AlSbSSe3 (P1)

AlSbSSe3 was derived from AlPSSe3 (P1) by replacing P by Sb.

How was it computed?
HSE06: hybrid DFT (our DFT code), gave the structure
r2SCAN: meta-GGA DFT (our DFT code), relaxed for itself
HISS+SOC: hybrid DFT (our DFT code), relaxed for itself

Computing times, on virtual CPUs of a shared AMD EPYC server
Method | k-points | One run
HSE06 (our DFT code) | 5×5×6 | 2.1 min on 4 CPUs
HSE06 (VASP) | 3×3×3 | not given
r2SCAN (our DFT code) | 5×5×6 | 2.4 min on 1 CPU
SCAN (VASP) | 5×5×6 | not given
TASK (VASP) | 5×5×6 | not given
HISS+SOC (our DFT code) | 3×3×3 | 1.9 min on 6 CPUs
RPA@r2SCAN (VASP) | n/a | not given
One run is the wall time to compute the 6-atom cell from scratch, at fixed geometry with those k-points, plus any analysis of its bands, orbitals and charges, which differs between methods. Semilocal runs correct the energies, forces and stresses of HSE06 (VASP) and HISS+SOC (our DFT code) for a coarse k-mesh, and a single run's time leaves them out. The RPA's time for a cell covers about twenty starts of its program, on the primitive cell and several k-meshes, which count as one run.

The formation energy's elemental references include the S8 molecule. HISS is a doubly range-separated hybrid on PBE, with exact exchange only at middle range.

What does the calculation predict?
Band gap (eV): HSE06 gives 2.29, r2SCAN gives 1.52, HISS+SOC gives 2.72
Formation energy (eV/atom): HSE06 gives −0.470, r2SCAN gives −0.492
Volume per atom (Å³): HSE06 gives 30.11, r2SCAN gives 29.45, HISS+SOC gives 29.32
Harmonic-mean electron mass (m_e): r2SCAN gives 0.699, HISS+SOC gives 0.670

In HSE06 the gap is indirect. The machine-learned potential MACE-MPA-0+D3(BJ) disagrees on the volume per atom, giving 26.41 Å³. PBEsol in our DFT code disagrees on the formation energy, giving −0.338 eV/atom. The cohesive energies that follow leave out zero-point motion and spin-orbit coupling. Auxiliary-field quantum Monte Carlo (AFQMC, in our DFT code with VASP) gives a cohesive energy of 3.34 ± 0.06 eV/atom at the HSE06 geometry, while PBEsol gives 3.54, r2SCAN gives 3.26, Hartree-Fock gives 1.68 and the RPA on Hartree-Fock's orbitals gives 2.92.

What is known of its stability?
At 0 K, the machine-learned potential MACE-MPA-0+D3(BJ) finds no imaginary vibration in a supercell of 48 atoms. The RPA's numerical error is about 5 meV per atom in a crystal with a clear gap and 15 in one without, or at times three times that, so it doesn't resolve smaller differences. In RPA@r2SCAN (VASP), at the HSE06 geometry, this crystal's formation energy from the elements is −0.511 eV/atom.

Where are the atoms?
The crystal is triclinic (P1). Its primitive cell in JSON:
{"lattice_angstrom": [[6.0439, -0.0201, 0.0138], [-0.0163, 6.1493, 0.0062], [2.9062, 3.0579, 4.8704]], "species": ["Al", "Sb", "S", "Se", "Se", "Se"], "fractional": [[0.002, 0.0023, 0.9981], [0.7576, 0.2478, 0.5038], [0.8772, 0.3336, 0.7661], [0.1273, 0.1297, 0.2368], [0.3684, 0.8779, 0.7739], [0.6463, 0.6337, 0.2396]]}